Crystal record: AlGa2B2P5 (Imm2)

This crystal was built from Al3B2P5 (Imm2; itself made from AlP by substitution) by replacing 66.7% of the Al by Ga in an ordered pattern.

How was it computed?
Structure relaxed by HSE06 in our DFT code. Relaxed separately: r2SCAN (our DFT code) and the machine-learned potential SevenNet-0.

Computing times, on virtual CPUs of a shared AMD EPYC server
Method | k-points | One run
HSE06 (our DFT code) | 4×4×4 | 94 s on 1 CPU
r2SCAN (our DFT code) | 7×7×7 | 94 s on 1 CPU
SevenNet-0 | n/a | under 1 s on 1 CPU
One run is the wall time to compute the 10-atom cell from scratch, at fixed geometry with those k-points, plus any analysis of its bands, orbitals and charges, which differs between methods. Semilocal runs correct the energies, forces and stresses of HSE06 (our DFT code) for a coarse k-mesh, and a single run's time leaves them out.

The formation energy's elemental references include orthorhombic P. The HSE06 k-mesh is coarse, which can put its gap about 0.05 eV off.

Where are the atoms?
The crystal is orthorhombic (Imm2). Its primitive cell in extended XYZ format, in Å:
10
Lattice="-3.5638 0 0 0 0 -5.0468 1.7819 -9.1647 -2.5234" pbc="T T T"
B -1.782 -3.823 -2.452
B 0 -5.341 -4.976
Ga 0 -2.067 -5.037
Ga -1.782 -7.098 -2.514
Al -1.782 0 -2.545
P -1.782 -2.11 -1.448
P 0 -3.906 -3.574
P -1.782 -5.258 -6.097
P 0 -7.055 -3.972
P 0 0 -3.974

What does the calculation predict?
Method | Band gap (eV) | Formation energy (eV/atom) | Volume per atom (Å³) | Bulk modulus (GPa)
HSE06 | 1.14 | −0.365 | 16.48 | n/a
r2SCAN | 0.78 | −0.375 | 16.54 | n/a
SevenNet-0 | n/a | −0.308 | 16.68 | 88

PBEsol in our DFT code disagrees on the band gap, giving 0.25 eV. Local-orbital LDA in the program CP2K disagrees on the band gap, giving 0.28 eV.

What is known of its stability?
At 0 K, HSE06 finds no imaginary vibration at the zone centre.